Crystal record: Al2ScIn3N6 (C2)

Al2ScIn3N6 was derived from YSc2N3 (Immm; itself made from ScN by substitution) by replacing 75% of the Sc by In in an ordered pattern, then replacing Y by Al.

How was it computed?
VASP relaxed the cell in r2SCAN, with PBE PAW potentials (N, Al, Sc_sv, In_d), a 520 eV cutoff, Gaussian smearing of 0.02 eV. That geometry also served for the hybrid HSE06 (VASP). A copy was also relaxed with PBEsol (VASP).

Computing times, on virtual CPUs of a shared Intel Xeon server
Method | k-points | One run
r2SCAN (VASP) | 5×5×5 | 6.7 min on 1 CPU
PBEsol (VASP) | 5×5×5 | 2.7 min on 1 CPU
rSCAN (VASP) | 5×5×5 | 6.8 min on 1 CPU
HSE06 (VASP) | 3×3×3 | 3.8 min on 12 CPUs
One run is the wall time to compute the 12-atom cell from scratch, at fixed geometry with those k-points, plus any analysis of its bands, orbitals and charges, which differs between methods.

A machine-learned potential finds that this structure, once disturbed, distorts and gains at least 6 meV per atom.

What does the calculation predict?
Property | Method and value
Band gap (eV) | r2SCAN gives 2.17, HSE06 gives 2.76, PBEsol gives 1.68
Formation energy (eV/atom) | r2SCAN gives −0.688, PBEsol gives −0.602
Volume per atom (Å³) | r2SCAN gives 11.09, PBEsol gives 11.02
Harmonic-mean electron mass (m_e) | r2SCAN gives 0.214, PBEsol gives 0.198

In r2SCAN the gap is indirect; the valence edge is mainly N p; the conduction edge is mainly N s and In s.

What is known of its stability?
At 0 K, the machine-learned potential PET-MAD-S 1.6 finds it unstable, with imaginary vibration at the zone centre (down to 176i cm⁻¹).

Where are the atoms?
The crystal is monoclinic (C2). Its primitive cell in POSCAR format:
Al2ScIn3N6
1.0
-0.9512 -4.7413 -2.5667
0.9512 -4.7413 2.5667
-5.4758 0 -0.0281
N In Sc Al
6 3 1 2
Direct
0.6027 0.1011 0.7498
0.1011 0.6027 0.2502
0.8951 0.3998 0.7468
0.3998 0.8951 0.2532
0.2561 0.7494 0.7469
0.7494 0.2561 0.2531
0.3324 0.3324 0.5
0.8345 0.8345 0
0.1671 0.1671 0
0.6617 0.6617 0.5
0 0 0.5
0.5001 0.5001 0